Relaxed structures: Rb2CdCl4

In Rb2CdCl4, every Cd atom was replaced by Mg, Ca or Zn. Each began in the structure of Rb2CdCl4, and the atoms and the lattice relaxed within its symmetry.

Rb2CdCl4 (I4/mmm), relaxed in r2SCAN (our DFT code):
{"group": "I4/mmm", "cell": {"a": 5.22, "c": 16.246}, "sites": [["Cd", "2a", 0, 0, 0], ["Cl", "4c", 0, 0.5, 0], ["Cl", "4e", 0, 0, 0.1602], ["Rb", "4e", 0, 0, 0.3604]]}

Rb2CdCl4 (I4/mmm), relaxed in vdW-DF-cx (SIESTA):
{"group": "I4/mmm", "cell": {"a": 5.153, "c": 16.083}, "sites": [["Cd", "2a", 0, 0, 0], ["Cl", "4c", 0, 0.5, 0], ["Cl", "4e", 0, 0, 0.1615], ["Rb", "4e", 0, 0, 0.3607]]}

Rb2MgCl4 (I4/mmm), relaxed in vdW-DF-cx (SIESTA):
{"group": "I4/mmm", "cell": {"a": 4.965, "c": 16.12}, "sites": [["Cl", "4c", 0, 0.5, 0], ["Cl", "4e", 0, 0, 0.1566], ["Mg", "2a", 0, 0, 0], ["Rb", "4e", 0, 0, 0.3574]]}

Rb2CaCl4 (I4/mmm), unstable to distortion according to a learned potential, relaxed in PBEsol (our DFT code):
{"group": "I4/mmm", "cell": {"a": 5.285, "c": 16.323}, "sites": [["Ca", "2a", 0, 0, 0], ["Cl", "4c", 0, 0.5, 0], ["Cl", "4e", 0, 0, 0.1642], ["Rb", "4e", 0, 0, 0.3585]]}

Rb2CaCl4 (I4/mmm), unstable to distortion according to a learned potential, relaxed in vdW-DF-cx (SIESTA):
{"group": "I4/mmm", "cell": {"a": 5.24, "c": 16.431}, "sites": [["Ca", "2a", 0, 0, 0], ["Cl", "4c", 0, 0.5, 0], ["Cl", "4e", 0, 0, 0.1641], ["Rb", "4e", 0, 0, 0.3576]]}

Rb2ZnCl4 (I4/mmm), relaxed in vdW-DF-cx (SIESTA):
{"group": "I4/mmm", "cell": {"a": 4.922, "c": 15.851}, "sites": [["Cl", "4c", 0, 0.5, 0], ["Cl", "4e", 0, 0, 0.1542], ["Rb", "4e", 0, 0, 0.3592], ["Zn", "2a", 0, 0, 0]]}

Rb2ZnCl4 (I4/mmm), held on the lattice of Rb2CdCl4, relaxed in r2SCAN (our DFT code):
{"group": "I4/mmm", "cell": {"a": 5.22, "c": 16.246}, "sites": [["Cl", "4c", 0, 0.5, 0], ["Cl", "4e", 0, 0, 0.1456], ["Rb", "4e", 0, 0, 0.3659], ["Zn", "2a", 0, 0, 0]]}

Rb2ZnCl4 (I4/mmm), held on the lattice of Rb2CdCl4, relaxed in PBEsol (our DFT code):
{"group": "I4/mmm", "cell": {"a": 5.19, "c": 16.014}, "sites": [["Cl", "4c", 0, 0.5, 0], ["Cl", "4e", 0, 0, 0.146], ["Rb", "4e", 0, 0, 0.3669], ["Zn", "2a", 0, 0, 0]]}

Rb2ZnCl4 (I4/mmm), held on the lattice of Rb2CdCl4, relaxed in vdW-DF-cx (SIESTA):
{"group": "I4/mmm", "cell": {"a": 5.153, "c": 16.083}, "sites": [["Cl", "4c", 0, 0.5, 0], ["Cl", "4e", 0, 0, 0.1494], ["Rb", "4e", 0, 0, 0.3633], ["Zn", "2a", 0, 0, 0]]}
